Relaxed structures: SrAl2O4

In SrAl2O4, a fraction x of the Sr atoms was replaced by Ba. Every composition used one cell of 14 atoms with 2 of these sites, and the atoms and the lattice relaxed.

SrAl2O4 (C2), relaxed in PBEsol (VASP):
{"group": "C2", "cell": {"a": 8.978, "b": 5.071, "c": 8.482, "beta": 93.72}, "sites": [["Al", "4c", 0.1661, 0.4772, 0.5524], ["Al", "4c", 0.1673, 0.5334, 0.9438], ["O", "2a", 0, 0.6744, 0], ["O", "2b", 0, 0.2984, 0.5], ["O", "4c", 0.1673, 0.6164, 0.7427], ["O", "4c", 0.1719, 0.1886, 0.9689], ["O", "4c", 0.1862, 0.747, 0.4264], ["Sr", "4c", 0.0128, 0.9974, 0.2411]]}

SrAl2O4 (C2), relaxed in GAM (VASP):
{"group": "C2", "cell": {"a": 9.098, "b": 5.146, "c": 8.591, "beta": 94.05}, "sites": [["Al", "4c", 0.166, 0.4842, 0.5535], ["Al", "4c", 0.1671, 0.5279, 0.944], ["O", "2a", 0, 0.6598, 0], ["O", "2b", 0, 0.3147, 0.5], ["O", "4c", 0.1665, 0.6076, 0.7449], ["O", "4c", 0.1769, 0.1882, 0.9676], ["O", "4c", 0.1871, 0.759, 0.436], ["Sr", "4c", 0.0099, 0.9924, 0.2431]]}

SrAl2O4 (C2), relaxed in r2SCANh (VASP):
{"group": "C2", "cell": {"a": 8.957, "b": 5.061, "c": 8.491, "beta": 93.59}, "sites": [["Al", "4c", 0.1659, 0.4785, 0.553], ["Al", "4c", 0.1671, 0.5325, 0.9436], ["O", "2a", 0, 0.6701, 0], ["O", "2b", 0, 0.304, 0.5], ["O", "4c", 0.1667, 0.6098, 0.7435], ["O", "4c", 0.1739, 0.19, 0.9704], ["O", "4c", 0.187, 0.7495, 0.4302], ["Sr", "4c", 0.0126, 0.9992, 0.2413]]}

SrAl2O4 (C2), relaxed in LDA (SIESTA):
{"group": "C2", "cell": {"a": 8.832, "b": 5.018, "c": 8.345, "beta": 92.8}, "sites": [["Al", "4c", 0.1668, 0.4706, 0.551], ["Al", "4c", 0.1678, 0.5376, 0.9442], ["O", "2a", 0, 0.6869, 0], ["O", "2b", 0, 0.2874, 0.5], ["O", "4c", 0.168, 0.1919, 0.9735], ["O", "4c", 0.1704, 0.6202, 0.7408], ["O", "4c", 0.1874, 0.7345, 0.4185], ["Sr", "4c", 0.0145, 0.0047, 0.24]]}

BaSrAl4O8 (P1), unstable to distortion according to a learned potential, relaxed in GAM (VASP):
14
Lattice="4.5542 -2.6091 -0.0024 4.5638 2.627 0.0527 -0.4922 0.0914 8.7415" pbc="T T T"
O 7.277 1.005 0.387
Al 2.936 0.116 0.479
Ba 4.46 -2.545 2.17
O 3.071 0.424 2.219
Al 2.896 0 3.933
O 6.108 1.498 3.99
O 4.359 -0.818 4.522
O 2.677 1.518 4.79
Al 5.868 0.026 4.909
O 5.884 0.567 6.58
Sr 4.107 2.618 6.63
Al 5.546 0.203 8.264
O 3.924 0.851 8.524
O 5.587 -1.537 8.576

BaSrAl4O8 (P1), unstable to distortion according to a learned potential, relaxed in r2SCAN (VASP):
14
Lattice="4.4965 -2.5531 0.02 4.5215 2.5973 0.0497 -0.4675 0.0466 8.6686" pbc="T T T"
O 2.793 -1.582 0.248
Al 2.93 0.148 0.481
Ba 4.425 -2.494 2.168
O 3 0.418 2.219
Al 2.854 -0.051 3.914
O 6.055 1.394 3.891
O 4.305 -0.886 4.485
O 2.647 1.418 4.832
Al 5.788 -0.016 4.876
O 5.758 0.591 6.512
Sr 8.534 0.056 6.644
Al 5.524 0.214 8.2
O 5.559 -1.518 8.505
O 3.948 0.893 8.55

BaSrAl4O8 (P1), unstable to distortion according to a learned potential, relaxed in r2SCANh (VASP):
14
Lattice="4.4851 -2.5476 0.0209 4.5107 2.5928 0.0505 -0.4645 0.0464 8.6506" pbc="T T T"
O 2.785 -1.579 0.246
Al 2.922 0.147 0.48
Ba 4.413 -2.489 2.165
O 2.992 0.414 2.214
Al 2.848 -0.05 3.907
O 6.04 1.396 3.89
O 4.296 -0.88 4.477
O 2.643 1.419 4.817
Al 5.775 -0.013 4.867
O 5.746 0.587 6.501
Sr 8.516 0.057 6.632
Al 5.512 0.213 8.185
O 5.547 -1.514 8.489
O 3.94 0.89 8.534

BaAl2O4 (C2), relaxed in PBEsol (VASP):
{"group": "C2", "cell": {"a": 8.983, "b": 5.186, "c": 8.879, "beta": 90.2}, "sites": [["Al", "4c", 0.1666, 0.5063, 0.5534], ["Al", "4c", 0.1668, 0.5066, 0.9466], ["Ba", "4c", 0, 0.0051, 0.25], ["O", "2a", 0, 0.6578, 0], ["O", "2b", 0, 0.3525, 0.5], ["O", "4c", 0.1667, 0.5137, 0.75], ["O", "4c", 0.1737, 0.8309, 0.4969], ["O", "4c", 0.1739, 0.1788, 0.997]]}

BaAl2O4 (C2), relaxed in GAM (VASP):
{"group": "C2", "cell": {"a": 9.137, "b": 5.278, "c": 8.957, "beta": 90.17}, "sites": [["Al", "4c", 0.1667, 0.5067, 0.5546], ["Al", "4c", 0.1668, 0.5064, 0.9454], ["Ba", "4c", 0.0004, 0.0054, 0.75], ["O", "2a", 0, 0.645, 0], ["O", "2b", 0, 0.366, 0.5], ["O", "4c", 0.1671, 0.5118, 0.75], ["O", "4c", 0.18, 0.8254, 0.4979], ["O", "4c", 0.1802, 0.1853, 0.9975]]}

BaAl2O4 (C2), relaxed in r2SCAN (VASP):
{"group": "C2", "cell": {"a": 9.013, "b": 5.204, "c": 8.892, "beta": 90.06}, "sites": [["Al", "4c", 0.1666, 0.5066, 0.5541], ["Al", "4c", 0.1667, 0.5066, 0.9459], ["Ba", "4c", 0, 0.0062, 0.25], ["O", "2a", 0, 0.6524, 0], ["O", "2b", 0, 0.3598, 0.5], ["O", "4c", 0.1667, 0.509, 0.75], ["O", "4c", 0.1768, 0.8291, 0.4989], ["O", "4c", 0.1769, 0.183, 0.999]]}

BaAl2O4 (C2), relaxed in r2SCANh (VASP):
{"group": "C2", "cell": {"a": 8.993, "b": 5.194, "c": 8.872, "beta": 90.05}, "sites": [["Al", "4c", 0.1667, 0.5066, 0.5542], ["Al", "4c", 0.1667, 0.5066, 0.9458], ["Ba", "4c", 0.0002, 0.0063, 0.75], ["O", "2a", 0, 0.6518, 0], ["O", "2b", 0, 0.3605, 0.5], ["O", "4c", 0.1669, 0.5086, 0.75], ["O", "4c", 0.1771, 0.829, 0.4992], ["O", "4c", 0.1772, 0.1833, 0.9991]]}

BaAl2O4 (C2), relaxed in LDA (SIESTA):
{"group": "C2", "cell": {"a": 8.883, "b": 5.128, "c": 8.812, "beta": 90.01}, "sites": [["Al", "4c", "1/6", 0.5067, 0.5527], ["Al", "4c", 0.1667, 0.5066, 0.9473], ["Ba", "4c", 0.0001, 0.0066, 0.25], ["O", "2a", 0, 0.6637, 0], ["O", "2b", 0, 0.3496, 0.5], ["O", "4c", 0.1667, 0.5069, 0.75], ["O", "4c", 0.1714, 0.1779, 0.9999], ["O", "4c", 0.1714, 0.8353, 0.4999]]}
